Relaxed structures: InAlO3

In InAlO3, every In atom was replaced by Sc or Ga. Each began in the structure of InAlO3, and the atoms and the lattice relaxed within its symmetry.

GaAlO3 (R3c), held on the lattice of InAlO3, relaxed in PBEsol:
{"group": "R3c", "cell": {"a": 5.147, "c": 13.341}, "sites": [["Al", "6a", 0, 0, 0.1485], ["Ga", "6a", 0, 0, 0.3594], ["O", "18b", 0.0152, 0.31, 0.7474]]}
